PbMgYTaO6 (F-43m)

PbMgYTaO6 was built from BaMgLaTaO6 (F-43m) by replacing La by Y, then replacing Ba by Pb.

The geometry is from HSE06 (VASP, 520 eV cutoff) under symmetry constraints. Values from r2SCAN (VASP) and the machine-learned potential SevenNet-l3i5 follow a separate relaxation.

Computing times, on virtual CPUs of a shared AMD EPYC server
Method | k-points | One run
HSE06 (VASP) | 3×3×3 | not given
r2SCAN (VASP) | 5×5×5 | not given
rMS-RPBEl (VASP) | 5×5×5 | not given
MS2 (GPAW) | 5×5×5 | 7.8 min on 2 CPUs
sX-LDA (VASP) | 3×3×3 | not given
HSE06+BSE (VASP) | 5×5×5 | not given
SevenNet-l3i5 | n/a | 1.3 s on 1 CPU
One run is the wall time to compute the 10-atom cell from scratch, at fixed geometry with those k-points, plus any analysis of its bands, orbitals and charges, which differs between methods. Semilocal runs correct the energies, forces and stresses of HSE06 (VASP) for a coarse k-mesh, and a single run's time leaves them out. The time of a method with +BSE in its name includes its semilocal bands and screening, but not the run whose gap it borrows.

A machine-learned potential finds that this structure, once disturbed, distorts and gains at least 192 meV per atom. Spin-orbit coupling is left out of the properties listed below, though the crystal holds Pb. The HSE06 k-mesh is coarse, which can put its gap about 0.05 eV off.

The crystal is cubic (F-43m). Its primitive cell in JSON:
{"lattice_angstrom": [[0.0, 3.9499, 3.9499], [3.9499, 0.0, 3.9499], [3.9499, 3.9499, 0.0]], "species": ["O", "O", "O", "O", "O", "O", "Mg", "Pb", "Y", "Ta"], "fractional": [[0.4978, 0.0022, 0.0022], [0.4978, 0.4978, 0.0022], [0.0022, 0.4978, 0.4978], [0.0022, 0.0022, 0.4978], [0.0022, 0.4978, 0.0022], [0.4978, 0.0022, 0.4978], [0.75, 0.75, 0.75], [0.0, 0.0, 0.0], [0.5, 0.5, 0.5], [0.25, 0.25, 0.25]]}

Method | Band gap (eV) | Formation energy (eV/atom) | Volume per atom (Å³) | Harmonic-mean electron mass (m_e)
HSE06 | 4.55 | −2.605 | 12.33 | 0.766
r2SCAN | 3.71 | −2.793 | 12.37 | 0.809
SevenNet-l3i5 | n/a | −2.492 | 12.77 | n/a

Excitons were added by the Bethe-Salpeter equation (HSE06+BSE, in VASP), on PBEsol bands moved rigidly to the gap of HSE06. The equation's k-mesh and limited bands can put its refractive index 5% off, or 10% near the absorption edge. HSE06's gap is often 1 to 3 eV too narrow in a wide-gap crystal, and about 1 eV in a thin film, which puts the excitons too low by as much, and an index up to 15% too high. In HSE06+BSE, the mean refractive index at 589 nm is 2.54.

At 0 K, SevenNet-l3i5 finds it unstable, with imaginary vibration at the zone centre (down to 275i cm⁻¹).